Relaxed structures: MgHgSn2P4

In MgHgSn2P4, every Sn atom was replaced by Ge or Pb. Each began in the structure of MgHgSn2P4, and the atoms and the lattice relaxed within its symmetry.

MgHgSn2P4 (I-4), relaxed in PBEsol (VASP):
{"group": "I-4", "cell": {"a": 5.884, "c": 11.515}, "sites": [["Hg", "2d", 0, 0.5, 0.75], ["Mg", "2a", 0, 0, 0], ["P", "8g", 0.2469, 0.2517, 0.3759], ["Sn", "2b", 0, 0, 0.5], ["Sn", "2c", 0, 0.5, 0.25]]}

MgHgSn2P4 (I-4), relaxed in MS-PBEl (VASP):
{"group": "I-4", "cell": {"a": 5.939, "c": 11.607}, "sites": [["Hg", "2d", 0, 0.5, 0.75], ["Mg", "2a", 0, 0, 0], ["P", "8g", 0.2454, 0.2518, 0.3759], ["Sn", "2b", 0, 0, 0.5], ["Sn", "2c", 0, 0.5, 0.25]]}

MgHgSn2P4 (I-4), relaxed in PBEsol+D3 (SIESTA):
{"group": "I-4", "cell": {"a": 5.838, "c": 11.495}, "sites": [["Hg", "2d", 0, 0.5, 0.75], ["Mg", "2a", 0, 0, 0], ["P", "8g", 0.2492, 0.7504, 0.1246], ["Sn", "2b", 0, 0, 0.5], ["Sn", "2c", 0, 0.5, 0.25]]}

MgHgGe2P4 (I-4), relaxed in r2SCAN (VASP):
{"group": "I-4", "cell": {"a": 5.735, "c": 10.772}, "sites": [["Ge", "2b", 0, 0, 0.5], ["Ge", "2c", 0, 0.5, 0.25], ["Hg", "2d", 0, 0.5, 0.75], ["Mg", "2a", 0, 0, 0], ["P", "8g", 0.219, 0.2533, 0.3768]]}

MgHgGe2P4 (I-4), relaxed in PBEsol (VASP):
{"group": "I-4", "cell": {"a": 5.718, "c": 10.759}, "sites": [["Ge", "2b", 0, 0, 0.5], ["Ge", "2c", 0, 0.5, 0.25], ["Hg", "2d", 0, 0.5, 0.75], ["Mg", "2a", 0, 0, 0], ["P", "8g", 0.2207, 0.2521, 0.3763]]}

MgHgGe2P4 (I-4), relaxed in MS-PBEl (VASP):
{"group": "I-4", "cell": {"a": 5.751, "c": 10.836}, "sites": [["Ge", "2b", 0, 0, 0.5], ["Ge", "2c", 0, 0.5, 0.25], ["Hg", "2d", 0, 0.5, 0.75], ["Mg", "2a", 0, 0, 0], ["P", "8g", 0.219, 0.2523, 0.3763]]}

MgHgPb2P4 (I-4), relaxed in MS-PBEl (VASP):
{"group": "I-4", "cell": {"a": 6.015, "c": 11.986}, "sites": [["Hg", "2d", 0, 0.5, 0.75], ["Mg", "2a", 0, 0, 0], ["P", "8g", 0.2408, 0.2493, 0.8754], ["Pb", "2b", 0, 0, 0.5], ["Pb", "2c", 0, 0.5, 0.25]]}

MgHgPb2P4 (I-4), relaxed in PBEsol+D3 (SIESTA):
{"group": "I-4", "cell": {"a": 5.9, "c": 11.865}, "sites": [["Hg", "2d", 0, 0.5, 0.75], ["Mg", "2a", 0, 0, 0], ["P", "8g", 0.2352, 0.25, 0.8749], ["Pb", "2b", 0, 0, 0.5], ["Pb", "2c", 0, 0.5, 0.25]]}

MgHgPb2P4 (I-4), held on the lattice of MgHgSn2P4, relaxed in r2SCAN (VASP):
{"group": "I-4", "cell": {"a": 5.906, "c": 11.544}, "sites": [["Hg", "2d", 0, 0.5, 0.75], ["Mg", "2a", 0, 0, 0], ["P", "8g", 0.2397, 0.2472, 0.8764], ["Pb", "2b", 0, 0, 0.5], ["Pb", "2c", 0, 0.5, 0.25]]}

MgHgPb2P4 (I-4), held on the lattice of MgHgSn2P4, relaxed in PBEsol (VASP):
{"group": "I-4", "cell": {"a": 5.884, "c": 11.515}, "sites": [["Hg", "2d", 0, 0.5, 0.75], ["Mg", "2a", 0, 0, 0], ["P", "8g", 0.2385, 0.2484, 0.8758], ["Pb", "2b", 0, 0, 0.5], ["Pb", "2c", 0, 0.5, 0.25]]}

MgHgPb2P4 (I-4), held on the lattice of MgHgSn2P4, relaxed in MS-PBEl (VASP):
{"group": "I-4", "cell": {"a": 5.939, "c": 11.607}, "sites": [["Hg", "2d", 0, 0.5, 0.75], ["Mg", "2a", 0, 0, 0], ["P", "8g", 0.24, 0.2487, 0.8758], ["Pb", "2b", 0, 0, 0.5], ["Pb", "2c", 0, 0.5, 0.25]]}

MgHgPb2P4 (I-4), held on the lattice of MgHgSn2P4, relaxed in HSE06 (VASP):
{"group": "I-4", "cell": {"a": 5.899, "c": 11.53}, "sites": [["Hg", "2d", 0, 0.5, 0.75], ["Mg", "2a", 0, 0, 0], ["P", "8g", 0.2423, 0.2473, 0.8763], ["Pb", "2b", 0, 0, 0.5], ["Pb", "2c", 0, 0.5, 0.25]]}
